Relaxed structures: KNbO3

Biaxial strain was applied to KNbO3 in the (001) plane. Positive strain is tensile. Indices refer to the conventional cell of the ordered crystal (Pm-3m). The atoms and the rest of the lattice relaxed, so that the only stress is the imposed one.

KNbO3 (Pm-3m), +0.75% biaxial strain in the (001) plane, relaxed in PBEsol (ABINIT):
{"group": "P4/mmm", "cell": {"a": 4.015, "c": 3.974}, "sites": [["K", "1a", 0, 0, 0], ["Nb", "1d", 0.5, 0.5, 0.5], ["O", "1c", 0.5, 0.5, 0], ["O", "2e", 0, 0.5, 0.5]]}

KNbO3 (Pm-3m), +1.5% biaxial strain in the (001) plane, relaxed in PBEsol (ABINIT):
{"group": "P4/mmm", "cell": {"a": 4.044, "c": 3.964}, "sites": [["K", "1a", 0, 0, 0], ["Nb", "1d", 0.5, 0.5, 0.5], ["O", "1c", 0.5, 0.5, 0], ["O", "2e", 0, 0.5, 0.5]]}

KNbO3 (Pm-3m), +2.25% biaxial strain in the (001) plane, relaxed in PBEsol (ABINIT):
{"group": "P4/mmm", "cell": {"a": 4.074, "c": 3.954}, "sites": [["K", "1a", 0, 0, 0], ["Nb", "1d", 0.5, 0.5, 0.5], ["O", "1c", 0.5, 0.5, 0], ["O", "2e", 0, 0.5, 0.5]]}

KNbO3 (Pm-3m), +2.25% biaxial strain in the (001) plane, other dimensions held, relaxed in PBEsol (ABINIT):
{"group": "P4/mmm", "cell": {"a": 4.074, "c": 3.985}, "sites": [["K", "1a", 0, 0, 0], ["Nb", "1d", 0.5, 0.5, 0.5], ["O", "1c", 0.5, 0.5, 0], ["O", "2e", 0, 0.5, 0.5]]}
